Crystal record: Hf2VSe6 (R-3)

This crystal was modelled from Zr2VSe6 (R-3; itself made from ZrSe2 by substitution) by replacing Zr by Hf.

r2SCAN+D3(BJ): meta-GGA DFT (VASP), gave the structure
rev-vdW-DF2: plane-wave DFT (VASP), relaxed for itself
r2SCAN+rVV10: meta-GGA DFT (VASP), at the r2SCAN+D3(BJ) geometry

Computing times, on virtual CPUs of a shared Intel Xeon server
Method | k-points | One run
r2SCAN+D3(BJ) (VASP) | 6×6×6 | not given
r2SCAN+D3(BJ) (GPAW) | 6×6×6 | 9.5 min on 8 CPUs
rev-vdW-DF2 (VASP) | 6×6×6 | not given
r2SCAN+D3(BJ)+SOC (VASP) | 6×6×6 | not given
r2SCAN+rVV10 (VASP) | 6×6×6 | not given
MS-B86bl (VASP) | 6×6×6 | not given
HSE12s (VASP) | 3×3×3 | not given
PBEsol+DMFT (w2dynamics) | 6×6×6 | not given
One run is the wall time to compute the 9-atom cell from scratch, at fixed geometry with those k-points, plus any analysis of its bands, orbitals and charges, which differs between methods. DMFT's k-points and times are for primitive cells, which can have fewer atoms, and one run covers its bands and all the iterations of its loop.

r2SCAN+D3(BJ) tends to overstate a metal's moments. The density of states is a broadened average over interpolated bands, and can be 20% or more from the value at the Fermi level itself. The spins were started parallel, and another order may lie lower.

data_Hf2VSe6
_symmetry_space_group_name_H-M 'R-3'
_symmetry_Int_Tables_number 148
_cell_length_a 6.309
_cell_length_b 6.309
_cell_length_c 18.268
_cell_angle_alpha 90
_cell_angle_beta 90
_cell_angle_gamma 120
loop_
_atom_site_label
_atom_site_fract_x
_atom_site_fract_y
_atom_site_fract_z
V1 0 0 0
Se1 0.0006 0.3219 0.0848
Hf1 0 0 0.3331

Formation energy (eV/atom): r2SCAN+D3(BJ) gives −1.273, rev-vdW-DF2 gives −1.088
Spin moment per atom (μB): r2SCAN+D3(BJ) gives 0.13, rev-vdW-DF2 gives 0.13, r2SCAN+rVV10 gives 0.12
Volume per atom (Å³): r2SCAN+D3(BJ) gives 23.32, rev-vdW-DF2 gives 23.08
Density of states within 0.4 eV of E_F (states/eV per atom): r2SCAN+D3(BJ) gives 0.45, rev-vdW-DF2 gives 0.46, r2SCAN+rVV10 gives 0.37

It has no band gap in r2SCAN+D3(BJ), and the states at the Fermi level are mainly V d and Se p. In GPAW, r2SCAN+D3(BJ) gives a density of states within 0.4 eV of E_F of 0.36 states/eV per atom. Local-orbital LDA in the program SIESTA disagrees on the volume per atom, giving 21.38 Å³. The hybrid HSE06+D3(BJ) in the program VASP has no result, as it failed a test of convergence. Dynamical mean-field theory (PBEsol+DMFT in w2dynamics; U = 4.9 eV and J = 0.64 eV on V d; a static U of 3 eV on Se p) describes the paramagnet at 600 K. Such results depend on U and J, and some true Mott insulators stay metals. The paramagnet is a metal whose quasiparticles are damped, so its mass enhancement is rough. It has a mass enhancement of 2.2 and unscreened d moments of up to 1.3 μB.